Relaxed structures from a DFT study of Gd on Si's site in ZrSiO4 (I41/amd)

They can include metastable forms and reference structures, such as a clean host or a free molecule. Learned potentials proposed many of the starting structures, and made any amorphous part.

A periodic cell (GdO64Si15Zr16, charge -1), relaxed in HSE06:
96
Lattice="6.6226 -6.6226 5.988 6.6226 6.6226 5.988 -6.6226 -6.6226 5.988" pbc="T T T"
O -1.205 -1.574 2.666
O 1.23 -1.57 2.662
Si 0.014 -1.623 3.728
Zr 3.35 1.667 3.85
O 3.33 -2.851 4.162
O 3.362 -0.429 4.165
O 0.015 -2.861 4.785
O 0.017 -0.443 4.848
Zr 0.015 -4.953 5.232
Si 3.329 -1.639 5.232
O -4.505 -4.958 5.625
O 4.53 -4.953 5.622
O -2.081 -4.952 5.68
O 2.108 -4.949 5.68
O 4.576 1.671 5.698
O 2.132 1.669 5.877
O 2.117 -1.642 6.303
O 4.539 -1.602 6.298
Zr 6.636 -1.608 6.608
Zr 6.636 4.973 6.618
Si -3.318 -4.954 6.737
Si 3.346 -4.955 6.737
O 6.637 -3.551 6.729
Zr 0.015 -1.664 6.698
O 6.626 -6.325 6.768
Si 3.397 1.67 6.824
O 0.016 -6.157 7.115
O 0.014 -3.748 7.119
O 6.636 0.465 7.171
O 6.637 2.888 7.171
O -3.363 -6.169 7.803
O 3.389 -6.173 7.798
O -3.374 -3.736 7.801
O 3.406 -3.739 7.804
O 3.428 0.442 7.876
O 3.425 2.896 7.878
Zr -3.316 -8.245 8.224
Zr 3.343 -8.246 8.224
Si 0.017 -4.954 8.21
Gd 6.647 -4.913 8.225
Zr 3.344 -1.66 8.227
Si 6.636 1.677 8.241
O -1.213 -8.157 8.571
O 1.24 -8.161 8.571
O -1.211 -1.734 8.58
O 1.241 -1.736 8.58
O 5.422 -1.715 8.645
O 7.855 -1.716 8.649
O -1.195 -4.953 9.28
O 1.229 -4.951 9.28
O 5.433 1.672 9.335
O 7.841 1.671 9.334
Si 0.014 -8.189 9.623
Si 0.015 -1.709 9.633
O 5.253 -4.985 9.698
O 8.027 -4.973 9.706
Si 6.637 -1.664 9.713
Zr 3.308 -4.955 9.839
Zr 3.346 1.669 9.757
Zr 9.928 1.669 9.757
O 3.318 -9.476 10.154
O 3.286 -7.052 10.152
O 3.291 -2.857 10.152
O 9.986 -2.857 10.151
O 3.324 -0.433 10.151
O 9.95 -0.432 10.152
O 0.011 -9.458 10.563
O 0.018 -0.452 10.596
O 0.016 -7.011 10.751
O 0.014 -2.891 10.755
O 6.633 -2.856 10.819
O 6.636 -0.428 10.77
Zr 0.012 -11.572 11.095
Si 3.321 -8.261 11.22
Zr 0.015 -4.946 11.219
Si 3.321 -1.646 11.22
Si 9.953 -1.647 11.219
Zr 6.638 -4.961 11.346
O 2.073 -4.953 11.687
O 4.514 -4.946 11.854
O 4.535 -8.263 12.289
O 2.112 -8.223 12.288
O 2.111 -1.674 12.288
O 8.737 -1.652 12.284
O 11.162 -1.677 12.288
O 4.536 -1.648 12.286
Zr 6.637 -1.622 12.68
Si 3.254 -4.951 12.81
O 6.634 -6.194 13.178
O 6.635 -3.712 13.177
O 3.229 -6.178 13.862
O 3.227 -3.726 13.864
Zr 3.309 -8.281 14.215
Si 6.637 -4.952 14.214
O 7.877 -4.957 15.25
O 5.396 -4.958 15.25

A periodic cell (GdO64Si15Zr16, charge -1), relaxed in DD-RSH-CAM:
96
Lattice="6.6226 -6.6226 5.988 6.6226 6.6226 5.988 -6.6226 -6.6226 5.988" pbc="T T T"
O -1.2 -1.578 2.669
O 1.222 -1.57 2.663
Si 0.013 -1.626 3.729
Zr 3.347 1.67 3.859
O 3.329 -2.842 4.163
O 3.36 -0.433 4.168
O 0.016 -2.857 4.785
O 0.018 -0.456 4.85
Zr 0.014 -4.953 5.231
Si 3.33 -1.638 5.232
O -4.494 -4.959 5.63
O 4.518 -4.951 5.621
O -2.088 -4.954 5.677
O 2.113 -4.948 5.679
O 4.569 1.67 5.702
O 2.143 1.667 5.891
O 2.127 -1.644 6.304
O 4.536 -1.605 6.295
Zr 6.639 -1.607 6.597
Zr 6.635 4.978 6.612
Si -3.313 -4.954 6.738
Si 3.342 -4.955 6.736
O 6.636 -3.545 6.711
Zr 0.016 -1.668 6.697
O 6.618 -6.318 6.76
Si 3.4 1.669 6.833
O 0.015 -6.147 7.116
O 0.013 -3.756 7.122
O 6.636 0.473 7.167
O 6.637 2.883 7.169
O -3.361 -6.163 7.804
O 3.384 -6.168 7.795
O -3.371 -3.743 7.8
O 3.408 -3.747 7.803
O 3.431 0.447 7.881
O 3.427 2.889 7.883
Zr -3.316 -8.246 8.226
Zr 3.343 -8.247 8.225
Si 0.017 -4.954 8.213
Gd 6.649 -4.907 8.23
Zr 3.343 -1.659 8.225
Si 6.636 1.678 8.238
O -1.208 -8.154 8.565
O 1.233 -8.159 8.564
O -1.204 -1.729 8.578
O 1.233 -1.734 8.578
O 5.429 -1.716 8.645
O 7.847 -1.716 8.65
O -1.188 -4.953 9.284
O 1.222 -4.95 9.282
O 5.442 1.671 9.333
O 7.833 1.67 9.33
Si 0.013 -8.186 9.613
Si 0.015 -1.71 9.63
O 5.254 -4.994 9.71
O 8.032 -4.979 9.723
Si 6.638 -1.66 9.712
Zr 3.309 -4.957 9.849
Zr 3.349 1.67 9.755
Zr 9.923 1.671 9.758
O 3.318 -9.469 10.156
O 3.288 -7.059 10.153
O 3.293 -2.852 10.152
O 9.986 -2.85 10.152
O 3.324 -0.442 10.152
O 9.95 -0.441 10.152
O 0.01 -9.446 10.547
O 0.019 -0.463 10.594
O 0.015 -7.017 10.746
O 0.014 -2.884 10.752
O 6.631 -2.847 10.814
O 6.635 -0.435 10.773
Zr 0.011 -11.566 11.082
Si 3.32 -8.261 11.22
Zr 0.017 -4.944 11.22
Si 3.32 -1.648 11.22
Si 9.953 -1.648 11.219
Zr 6.644 -4.965 11.354
O 2.079 -4.953 11.691
O 4.504 -4.945 11.858
O 4.527 -8.262 12.289
O 2.119 -8.224 12.287
O 2.117 -1.671 12.287
O 8.744 -1.652 12.282
O 11.155 -1.674 12.288
O 4.527 -1.648 12.285
Zr 6.638 -1.62 12.681
Si 3.253 -4.951 12.814
O 6.632 -6.185 13.178
O 6.632 -3.722 13.176
O 3.233 -6.171 13.865
O 3.229 -3.733 13.866
Zr 3.305 -8.284 14.215
Si 6.638 -4.952 14.215
O 5.403 -4.96 15.25
O 7.87 -4.96 15.251

A periodic cell (GdO64Si15Zr16, charge +2, atomic moments summing to 0.8 μB), relaxed in r2SCAN:
96
Lattice="6.6226 -6.6226 5.988 6.6226 6.6226 5.988 -6.6226 -6.6226 5.988" pbc="T T T"
O -1.217 -1.682 2.653
O 1.191 -1.589 2.66
O 1.429 1.206 3.672
Si -0.018 -1.663 3.757
Zr 3.441 1.524 3.908
O 3.284 -2.94 4.156
O 3.381 -0.532 4.167
O 0.005 -2.911 4.789
O -0.12 -0.502 4.886
Zr 0.004 -4.96 5.24
Si 3.254 -1.728 5.234
O 4.479 -5.121 5.576
O -2.197 -4.957 5.636
O 2.064 -4.974 5.658
O 4.634 1.627 5.722
O 2.193 1.67 5.823
O -4.803 -5.011 6.08
O 2.04 -1.698 6.313
O 4.454 -1.603 6.299
Zr 6.506 -1.542 6.55
Si 3.308 -5.005 6.704
Si -3.322 -5.049 6.783
O 6.171 -3.585 6.768
Zr -0.027 -1.659 6.769
Si 3.434 1.648 6.817
Zr 6.611 4.865 6.771
O -0.029 -6.161 7.133
O 6.668 0.467 7.121
O -0.029 -3.73 7.153
O 6.664 2.877 7.166
O -3.18 -6.246 7.843
O 3.265 -6.205 7.801
O 3.364 -3.779 7.777
O -3.386 -3.805 7.872
O 3.388 0.425 7.869
O 3.444 2.874 7.862
O 5.943 -5.786 8.005
Zr -3.302 -8.315 8.214
Zr 3.304 -8.283 8.223
Si 0.006 -4.949 8.215
Gd 7.574 -3.994 8.24
Zr 3.283 -1.675 8.239
Si 6.653 1.641 8.23
O -1.214 -8.226 8.565
O 1.229 -8.157 8.57
O 7.801 -1.705 8.586
O 5.366 -1.583 8.618
O -1.215 -1.58 8.72
O 1.209 -1.582 8.708
O 5.482 -5.225 9.114
O -1.17 -4.921 9.323
O 1.24 -4.94 9.275
O 5.438 1.627 9.308
O 7.863 1.619 9.294
Si 0.006 -8.158 9.613
Zr 3.272 -4.997 9.684
Si 6.569 -1.627 9.684
Zr 3.356 1.638 9.711
Zr 9.927 1.613 9.688
Si 0.008 -1.55 9.805
O 3.3 -2.889 10.117
O 9.901 -2.923 10.141
O 9.886 -0.482 10.113
O 3.253 -9.537 10.164
O 3.311 -7.091 10.161
O 3.253 -0.422 10.199
O 6.668 -3.029 10.521
O 0.033 -9.395 10.616
O -0.021 -6.972 10.722
O 0.015 -2.824 10.826
O 6.624 -0.476 10.802
O -0.011 -0.374 10.965
Zr -0.108 -11.404 11.128
Si 3.28 -8.32 11.233
Zr 0.081 -4.904 11.205
Si 3.293 -1.683 11.217
Si 9.921 -1.696 11.207
Zr 6.787 -5.073 11.269
O 4.6 -4.971 11.534
O 2.148 -4.968 11.617
O 4.55 -1.725 12.236
O 2.05 -8.342 12.298
O 4.497 -8.347 12.328
O 2.087 -1.675 12.32
O 8.703 -1.707 12.272
O 11.149 -1.663 12.284
Si 3.406 -4.969 12.655
Zr 6.621 -1.64 12.687
O 6.687 -3.72 13.112
O 6.676 -6.179 13.172
O 3.371 -6.197 13.732
O 3.363 -3.769 13.751
Zr 3.368 -8.236 14.217
Si 6.68 -4.925 14.203
O 5.421 -4.926 15.234
O 7.879 -4.925 15.313
